TiIn3N4 (Pm)

TiIn3N4 was modelled from ScAl3N4 (Pm; itself made from AlN by substitution) by replacing Al by B, then replacing Sc by Ti, then replacing B by In.

The geometry is from r2SCAN (our DFT code, 500 eV cutoff) under symmetry constraints. Values from the hybrid HSE06 (our DFT code) and PBEsol (our DFT code) follow a separate relaxation.

Computing times, on virtual CPUs of a shared AMD EPYC server
Method | k-points | One run
r2SCAN (our DFT code) | 7×12×6 | 2.1 min on 1 CPU
PBEsol (our DFT code) | 7×12×6 | 71 s on 1 CPU
r2SCAN (our DFT code, second run) | 7×12×6 | 2.2 min on 2 CPUs
r2SCAN-L (VASP) | 7×12×6 | not given
HSE06 (our DFT code) | 6×10×5 | 95 s on 4 CPUs
PBEsol+DMFT (w2dynamics) | 10×6×6 | not given
One run is the wall time to compute the 8-atom cell from scratch, at fixed geometry with those k-points, plus any analysis of its bands, orbitals and charges, which differs between methods. DMFT's k-points and times are for primitive cells, which can have fewer atoms, and one run covers its bands and all the iterations of its loop.

An atom moved by 0.9 Å as the cell relaxed, so its bonds may not be those that it was built with. HSE06 tends to make a metal's bands too wide and its moments too large, so a GGA is often nearer to measurement. The density of states is a broadened average over interpolated bands, and can be 20% or more from the value at the Fermi level itself.

The crystal is monoclinic (Pm). Its primitive cell in fractional coordinates:
a, b, c = 5.646, 3.474, 6.117 Å; α, β, γ = 90°, 90.28°, 90°
N 0.159 0.5 0.8336
N 0.6078 0 0.6963
N 0.1112 0 0.3356
N 0.6061 0.5 0.1355
In 0.0028 0 0.6691
In 0.4961 0 0.3337
In 0.9963 0.5 0.1607
Ti 0.5006 0.5 0.8356

At 0 K, r2SCAN finds no imaginary vibration at the zone centre.

Formation energy (eV/atom): r2SCAN gives −0.391, HSE06 gives −0.223, PBEsol gives −0.293
Volume per atom (Å³): r2SCAN gives 15.00, HSE06 gives 14.91, PBEsol gives 14.84
Bulk modulus (GPa): HSE06 gives 135, PBEsol gives 132
Density of states at E_F (states/eV per atom): r2SCAN gives 0.43, HSE06 gives 0.30, PBEsol gives 0.44
Shear modulus (GPa): HSE06 gives 45, PBEsol gives 41
Debye temperature from elasticity (K): HSE06 gives 364, PBEsol gives 349

It has no band gap in r2SCAN. It has none in HSE06 either. The tight-binding model GFN1-xTB disagrees on the bulk modulus, giving 88 GPa. Local-orbital LDA in the program CP2K disagrees on the formation energy, giving −0.516 eV/atom. Dynamical mean-field theory (PBEsol+DMFT in w2dynamics; U = 4.6 eV and J = 0.57 eV on Ti d; a static U of 6 eV on N p) describes the paramagnet at 600 K. Such results depend on U and J, and some true Mott insulators stay metals. The paramagnet is a Fermi liquid. It has a mass enhancement of 1.2 and no large unscreened d moment.